Relaxed structures: SiO2

Biaxial strain was applied to SiO2 in the (001) plane. Positive strain is tensile. The atoms and the rest of the lattice relaxed, so that the only stress is the imposed one.

SiO2 (Ima2), -1.2% biaxial strain in the (001) plane, relaxed in PBEsol (VASP):
{"group": "Ima2", "cell": {"a": 9.71, "b": 8.535, "c": 5.137}, "sites": [["O", "4a", 0, 0, 0.0709], ["O", "4b", 0.25, 0.1089, 0.0222], ["O", "8c", 0.0508, 0.2094, 0.7066], ["Si", "8c", 0.0883, 0.1532, 0.9996]]}

SiO2 (Ima2), -2.4% biaxial strain in the (001) plane, relaxed in PBEsol (VASP):
{"group": "Ima2", "cell": {"a": 9.592, "b": 8.431, "c": 5.135}, "sites": [["O", "4a", 0, 0, 0.5812], ["O", "4b", 0.25, 0.6153, 0.0215], ["O", "8c", 0.0457, 0.7044, 0.7026], ["Si", "8c", 0.0857, 0.6554, 0.9987]]}

SiO2 (Ima2), -3.6% biaxial strain in the (001) plane, relaxed in PBEsol (VASP):
{"group": "Ima2", "cell": {"a": 9.474, "b": 8.328, "c": 5.14}, "sites": [["O", "4a", 0, 0, 0.0898], ["O", "4b", 0.25, 0.1227, 0.0194], ["O", "8c", 0.0401, 0.2002, 0.7002], ["Si", "8c", 0.083, 0.1577, 0.9979]]}

SiO2 (Ima2), -3.6% biaxial strain in the (001) plane, other dimensions held, relaxed in PBEsol (VASP):
{"group": "Ima2", "cell": {"a": 9.474, "b": 8.328, "c": 5.146}, "sites": [["O", "4a", 0, 0, 0.0893], ["O", "4b", 0.25, 0.1228, 0.0192], ["O", "8c", 0.0401, 0.2005, 0.7006], ["Si", "8c", 0.083, 0.1578, 0.9979]]}
